Crystal record: V2IrCo2 (P4/mbm)

V2IrCo2 was modelled from Ta2IrCo2 (P4/mbm) by replacing Ta by V.

Method
Structure relaxed by r2SCAN in the program VASP. Relaxed separately: PBEsol (VASP) and the machine-learned potential PET-OMat-S.

Computing times, on virtual CPUs of a shared Intel Xeon server
Method | k-points | One run
r2SCAN (VASP) | 5×5×12 | not given
r2SCAN (GPAW) | 5×5×12 | 3.6 min on 8 CPUs
PBEsol (VASP) | 5×5×12 | not given
SCAN+rVV10 (VASP) | 5×5×12 | not given
PET-OMat-S | n/a | under 1 s on 1 CPU
One run is the wall time to compute the 10-atom cell from scratch, at fixed geometry with those k-points, plus any analysis of its bands, orbitals and charges, which differs between methods.

The properties listed below are for a state with no moment on Co. The density of states is a broadened average over interpolated bands, and can be 20% or more from the value at the Fermi level itself.

Structure
The crystal is tetragonal (P4/mbm). Its primitive cell in extended XYZ format, in Å:
10
Lattice="6.582 0 0 0 6.582 0 0 0 2.7759" pbc="T T T"
Co 2.459 5.75 1.388
Co 4.123 0.832 1.388
Co 0.832 2.459 1.388
Co 5.75 4.123 1.388
V 1.156 4.447 0
V 5.426 2.135 0
V 2.135 1.156 0
V 4.447 5.426 0
Ir 0 0 1.388
Ir 3.291 3.291 1.388

Stability
At 0 K, PET-OMat-S finds no imaginary vibration in a supercell of 20 atoms.

Properties
Method | Formation energy (eV/atom) | Volume per atom (Å³) | Bulk modulus (GPa) | Density of states within 0.4 eV of E_F (states/eV per atom)
r2SCAN | −0.202 | 12.03 | n/a | 0.88
PBEsol | −0.275 | 11.85 | n/a | 1.00
PET-OMat-S | −0.242 | 12.31 | 234 | n/a

It has no band gap in r2SCAN, and the states at the Fermi level are mainly Co d and V d.